CdSn2Zn3O6 (Pmm2)

The starting structure is that of SnO (P4/nmm), with 1/2 of the Sn replaced by Zn and 1/6 of the Sn replaced by Cd in one ordered arrangement.

Method
We optimised the atoms and lattice with plane-wave PBE+D3(BJ) in VASP, keeping the symmetry. We then ran the hybrid HSE06 (VASP) on the result. For comparison we relaxed it with the machine-learned potential MACE-MPA-0+D3(BJ).

Computing times, on virtual CPUs of a shared server
Method | k-points | One run
PBE+D3(BJ) (VASP) | 7×2×5 | 4.7 min on 1 CPU
LAK (VASP) | 7×2×5 | 6.3 min on 4 CPUs
HSE06 (VASP) | 4×1×3 | 11 min on 2 CPUs
MACE-MPA-0+D3(BJ) | n/a | under 1 s on 1 CPU
One run is the wall time to compute the 12-atom cell from scratch, at fixed geometry with those k-points, plus any analysis of its bands, orbitals and charges, which differs between methods.

A machine-learned potential finds that this structure, once disturbed, distorts and gains at least 101 meV per atom. The HSE06 k-mesh misses a band edge, which was reached by a step of 0.19 eV along the PBE+D3(BJ) bands.

Structure
The crystal is orthorhombic (Pmm2). Its primitive cell in extended XYZ format, in Å:
12
Lattice="3.5583 0 0 0 12.2014 0 0 0 4.3487" pbc="T T T"
O 1.779 1.95 3.649
O 0 0 0.632
O 1.779 6.101 0.211
O 0 3.89 0.331
O 1.779 10.252 3.649
O 0 8.312 0.331
Zn 0 1.932 0.366
Zn 1.779 0 3.817
Zn 0 10.269 0.366
Cd 0 6.101 1.491
Sn 1.779 4.202 3.45
Sn 1.779 7.999 3.45

Properties
Property | PBE+D3(BJ) | HSE06 | MACE-MPA-0+D3(BJ)
Band gap (eV) | 0.34 | 0.94 | n/a
Formation energy (eV/atom) | −1.099 | n/a | −1.244
Volume per atom (Å³) | 15.73 | n/a | 15.93
Harmonic-mean electron mass (m_e) | 1.575 | n/a | n/a

In PBE+D3(BJ) the valence edge is mainly O p and Sn s; the conduction edge is mainly O p and Cd s. Local-orbital revPBE+D3(BJ) in the program CP2K has no result, as its relaxation didn't settle in 14 steps.

Stability
At 0 K, MACE-MPA-0+D3(BJ) finds it unstable against strain.